Relaxed structures: GeSi7

One point defect at a time was put into GeSi7: Si vacancy (next to 1 Ge and 3 Si); Ge vacancy; Si-on-Ge antisite. The perfect cell has 32 atoms. Its lattice was held, and the atoms relaxed.

GeSi7 (P-43m), relaxed in PBE (GPAW):
{"group": "P-43m", "cell": {"a": 5.508}, "sites": [["Ge", "1a", 0, 0, 0], ["Si", "3c", 0, 0.5, 0.5], ["Si", "4e", 0.2531, 0.2531, 0.7469]]}

A neutral Si vacancy (next to 1 Ge and 3 Si) in GeSi7 (P-43m), 32-atom cell, spin-polarized, relaxed in PBE (GPAW):
{"group": "R3m", "cell": {"a": 15.58, "c": 9.541}, "sites": [["Ge", "3a", 0, 0, 0.0307], ["Ge", "9b", 0, 0.5, 0.9982], ["Si", "9b", 0.0004, 0.5002, 0.2533], ["Si", "9b", 0.0825, 0.165, 0.9199], ["Si", "9b", 0.0826, 0.1652, 0.6678], ["Si", "9b", 0.1628, 0.0814, 0.5779], ["Si", "9b", 0.1635, 0.0817, 0.3284], ["Si", "18c", 0.0007, 0.25, 0.9991], ["Si", "18c", 0.0856, 0.4168, 0.9142]]}

A neutral Ge vacancy in GeSi7 (P-43m), 32-atom cell, relaxed in PBE (GPAW):
{"group": "I-43m", "cell": {"a": 11.016}, "sites": [["Ge", "6b", 0, 0, 0.5], ["Si", "8c", 0.1197, 0.1197, 0.8803], ["Si", "24g", 0.0002, 0.2473, 0.2473], ["Si", "24g", 0.127, 0.3723, 0.6277]]}

A neutral Si-on-Ge antisite in GeSi7 (P-43m), 32-atom cell, relaxed in PBE (GPAW):
{"group": "I-43m", "cell": {"a": 11.016}, "sites": [["Ge", "6b", 0, 0, 0.5], ["Si", "2a", 0, 0, 0], ["Si", "8c", 0.1243, 0.1243, 0.8757], ["Si", "24g", 0.0001, 0.2494, 0.2494], ["Si", "24g", 0.1266, 0.3731, 0.6269]]}
